Crystal record: Ag9InSn2 (P2)

Ag9InSn2 was built from Au9InSn2 (P2; itself made from Au5Sn by substitution) by replacing Au by Ag.

How was it computed?
Structure relaxed by PBEsol in the program VASP. Relaxed separately: SCAN (VASP).

Computing times, on virtual CPUs of a shared server
Method | k-points | Work | Runs | Total CPU time
PBEsol (VASP) | 6×7×5 | 4 cells of 12 atoms, relaxed | 32 | 4.4 h
This crystal was computed as one of a series. A total includes any relaxation, mostly from another method's geometry, and further runs for band edges, spin states, other properties or references, whose cells and meshes can differ.

The density of states is a broadened average over interpolated bands, and can be 20% or more from the value at the Fermi level itself.

Where are the atoms?
The crystal is monoclinic (P2). Its primitive cell in fractional coordinates:
a, b, c = 5.69, 5.086, 7.557 Å; α, β, γ = 90°, 97.17°, 90°
In 0 0.3129 0.5
Sn 0 0.9978 0
Sn 0.5 0.514 0.5
Ag 0.657 0.0018 0.6697
Ag 0.8388 0.828 0.332
Ag 0.1612 0.828 0.668
Ag 0.343 0.0018 0.3303
Ag 0.1678 0.5005 0.165
Ag 0.5 0.8368 0
Ag 0.337 0.3389 0.838
Ag 0.663 0.3389 0.162
Ag 0.8322 0.5005 0.835

What does the calculation predict?
Property | Method and value
Formation energy (eV/atom) | PBEsol gives −0.034
Volume per atom (Å³) | PBEsol gives 18.08, SCAN gives 18.49
Density of states within 0.4 eV of E_F (states/eV per atom) | PBEsol gives 0.29, SCAN gives 0.27

It has no band gap in PBEsol. The machine-learned potential MACE-MPA-0 has no result, as it relaxes the parent to another structure.